Relaxed structures: WS2

A uniaxial stress strained WS2 along [1-100]. Positive strain is tensile. The atoms and the rest of the lattice relaxed, so that the only stress is the imposed one.

WS2 (R3m), relaxed in SCAN+rVV10 (VASP):
{"group": "R3m", "cell": {"a": 3.162, "c": 18.672}, "sites": [["S", "3a", 0, 0, 0.5825], ["S", "3a", 0, 0, 0.7494], ["W", "3a", 0, 0, 0.9993]]}

WS2 (R3m), -1.2% uniaxial strain along [1-100], relaxed in rev-vdW-DF2 (Quantum ESPRESSO):
{"group": "Cm", "cell": {"a": 5.431, "b": 3.182, "c": 6.462, "beta": 106.47}, "sites": [["S", "2a", 0.0796, 0.5, 0.7427], ["S", "2a", 0.2518, 0.5, 0.2532], ["W", "2a", 0.5, 0.5, 0.998]]}

WS2 (R3m), -1.2% uniaxial strain along [1-100], relaxed in SCAN+rVV10 (VASP):
{"group": "Cm", "cell": {"a": 5.412, "b": 3.171, "c": 6.489, "beta": 105.96}, "sites": [["S", "2a", 0.2517, 0, 0.7514], ["S", "2a", 0.4169, 0, 0.2527], ["W", "2a", 0, 0, 0.002]]}

WS2 (R3m), -1.2% uniaxial strain along [1-100], relaxed in LDA (SIESTA):
{"group": "Cm", "cell": {"a": 5.366, "b": 3.144, "c": 6.234, "beta": 106.87}, "sites": [["S", "2a", 0.0768, 0.5, 0.7344], ["S", "2a", 0.2545, 0.5, 0.2615], ["W", "2a", 0.5, 0.5, 0.998]]}

WS2 (R3m), +1.2% uniaxial strain along [1-100], relaxed in rev-vdW-DF2 (Quantum ESPRESSO):
{"group": "Cm", "cell": {"a": 5.563, "b": 3.166, "c": 6.429, "beta": 106.57}, "sites": [["S", "2a", 0.2497, 0, 0.7471], ["S", "2a", 0.4178, 0, 0.257], ["W", "2a", 0.0012, 0, 0.002]]}

WS2 (R3m), +1.2% uniaxial strain along [1-100], relaxed in SCAN+rVV10 (VASP):
{"group": "Cm", "cell": {"a": 5.543, "b": 3.155, "c": 6.473, "beta": 106.43}, "sites": [["S", "2a", 0.2511, 0, 0.7519], ["S", "2a", 0.4164, 0, 0.2522], ["W", "2a", 0.0011, 0, 0.002]]}

WS2 (R3m), +1.2% uniaxial strain along [1-100], relaxed in LDA (SIESTA):
{"group": "Cm", "cell": {"a": 5.496, "b": 3.128, "c": 6.202, "beta": 106.99}, "sites": [["S", "2a", 0.2469, 0, 0.7388], ["S", "2a", 0.4206, 0, 0.2653], ["W", "2a", 0.0013, 0, 0.002]]}

WS2 (R3m), +2.4% uniaxial strain along [1-100], relaxed in rev-vdW-DF2 (Quantum ESPRESSO):
{"group": "Cm", "cell": {"a": 5.629, "b": 3.158, "c": 6.414, "beta": 106.67}, "sites": [["S", "2a", 0.2502, 0, 0.7473], ["S", "2a", 0.4168, 0, 0.2569], ["W", "2a", 0.0017, 0, 0.002]]}

WS2 (R3m), +2.4% uniaxial strain along [1-100], relaxed in SCAN+rVV10 (VASP):
{"group": "Cm", "cell": {"a": 5.609, "b": 3.147, "c": 6.464, "beta": 106.61}, "sites": [["S", "2a", 0.2512, 0, 0.7522], ["S", "2a", 0.4158, 0, 0.252], ["W", "2a", 0.0017, 0, 0.002]]}

WS2 (R3m), +2.4% uniaxial strain along [1-100], relaxed in LDA (SIESTA):
{"group": "Cm", "cell": {"a": 5.561, "b": 3.12, "c": 6.188, "beta": 107.1}, "sites": [["S", "2a", 0.2474, 0, 0.739], ["S", "2a", 0.4195, 0, 0.2651], ["W", "2a", 0.0018, 0, 0.002]]}

WS2 (R3m), +2.4% uniaxial strain along [1-100], other dimensions held, relaxed in rev-vdW-DF2 (Quantum ESPRESSO):
{"group": "Cm", "cell": {"a": 5.629, "b": 3.174, "c": 6.458, "beta": 106.89}, "sites": [["S", "2a", 0.2493, 0, 0.749], ["S", "2a", 0.4179, 0, 0.2551], ["W", "2a", 0.0015, 0, 0.002]]}

WS2 (R3m), +2.4% uniaxial strain along [1-100], other dimensions held, relaxed in SCAN+rVV10 (VASP):
{"group": "Cm", "cell": {"a": 5.609, "b": 3.162, "c": 6.502, "beta": 106.71}, "sites": [["S", "2a", 0.2509, 0, 0.7538], ["S", "2a", 0.4163, 0, 0.2504], ["W", "2a", 0.0015, 0, 0.0019]]}

WS2 (R3m), +2.4% uniaxial strain along [1-100], other dimensions held, relaxed in LDA (SIESTA):
{"group": "Cm", "cell": {"a": 5.561, "b": 3.136, "c": 6.232, "beta": 107.31}, "sites": [["S", "2a", 0.2466, 0, 0.7408], ["S", "2a", 0.4205, 0, 0.2633], ["W", "2a", 0.0016, 0, 0.002]]}
